Relaxed structures: Pb2ScNbO6

In Pb2ScNbO6, every Nb atom was replaced by Ta or Bi. Each began in the structure of Pb2ScNbO6, and the atoms and the lattice relaxed within its symmetry.

Pb2ScTaO6 (Fm-3m), unstable to distortion according to a learned potential, relaxed in PBEsol (Quantum ESPRESSO):
{"group": "Fm-3m", "cell": {"a": 8.09}, "sites": [["O", "24e", 0, 0, 0.2559], ["Pb", "8c", 0.25, 0.25, 0.25], ["Sc", "4a", 0, 0, 0], ["Ta", "4b", 0, 0, 0.5]]}

Pb2ScTaO6 (Fm-3m), unstable to distortion according to a learned potential, relaxed in LDA (GPAW):
{"group": "Fm-3m", "cell": {"a": 8.018}, "sites": [["O", "24e", 0, 0, 0.2553], ["Pb", "8c", 0.25, 0.25, 0.25], ["Sc", "4a", 0, 0, 0], ["Ta", "4b", 0, 0, 0.5]]}

Pb2ScBiO6 (Fm-3m), unstable to distortion according to a learned potential, relaxed in LDA (GPAW):
{"group": "Fm-3m", "cell": {"a": 8.15}, "sites": [["Bi", "4b", 0, 0, 0.5], ["O", "24e", 0, 0, 0.2492], ["Pb", "8c", 0.25, 0.25, 0.25], ["Sc", "4a", 0, 0, 0]]}

Pb2ScBiO6 (Fm-3m), held on the lattice of Pb2ScNbO6, relaxed in HSE06 (VASP):
{"group": "Fm-3m", "cell": {"a": 8.118}, "sites": [["Bi", "4b", 0, 0, 0.5], ["O", "24e", 0, 0, 0.2502], ["Pb", "8c", 0.25, 0.25, 0.25], ["Sc", "4a", 0, 0, 0]]}

Pb2ScBiO6 (Fm-3m), held on the lattice of Pb2ScNbO6, relaxed in PBEsol (Quantum ESPRESSO):
{"group": "Fm-3m", "cell": {"a": 8.091}, "sites": [["Bi", "4b", 0, 0, 0.5], ["O", "24e", 0, 0, 0.248], ["Pb", "8c", 0.25, 0.25, 0.25], ["Sc", "4a", 0, 0, 0]]}

Pb2ScBiO6 (Fm-3m), held on the lattice of Pb2ScNbO6, relaxed in r2SCAN (VASP):
{"group": "Fm-3m", "cell": {"a": 8.141}, "sites": [["Bi", "4b", 0, 0, 0.5], ["O", "24e", 0, 0, 0.2495], ["Pb", "8c", 0.25, 0.25, 0.25], ["Sc", "4a", 0, 0, 0]]}

Pb2ScBiO6 (Fm-3m), held on the lattice of Pb2ScNbO6, relaxed in LDA (GPAW):
{"group": "Fm-3m", "cell": {"a": 8.005}, "sites": [["Bi", "4b", 0, 0, 0.5], ["O", "24e", 0, 0, 0.2487], ["Pb", "8c", 0.25, 0.25, 0.25], ["Sc", "4a", 0, 0, 0]]}
